Relaxed structures: W

The amount of Mo in W was varied, by putting it in place of one W atom in cells of 32, 16 and 8 atoms. In each cell the atoms and the lattice relaxed.

Mo substituting for W in W (Im-3m), 3.12% Mo, relaxed in LDA (VASP):
{"group": "Fm-3m", "cell": {"a": 12.566}, "sites": [["Mo", "4a", 0, 0, 0], ["W", "4b", 0, 0, 0.5], ["W", "8c", 0.25, 0.25, 0.25], ["W", "24d", 0, 0.25, 0.25], ["W", "24e", 0, 0, 0.25], ["W", "32f", 0.1249, 0.1249, 0.1249], ["W", "32f", 0.125, 0.125, 0.375]]}

Mo substituting for W in W (Im-3m), 6.25% Mo, relaxed in LDA (VASP):
{"group": "Pm-3m", "cell": {"a": 6.282}, "sites": [["Mo", "1a", 0, 0, 0], ["W", "1b", 0.5, 0.5, 0.5], ["W", "3c", 0, 0.5, 0.5], ["W", "3d", 0, 0, 0.5], ["W", "8g", 0.2498, 0.2498, 0.2498]]}

Mo substituting for W in W (Im-3m), 12.5% Mo, relaxed in LDA (VASP):
{"group": "Im-3m", "cell": {"a": 6.279}, "sites": [["Mo", "2a", 0, 0, 0], ["W", "6b", 0, 0, 0.5], ["W", "8c", 0.25, 0.25, 0.25]]}
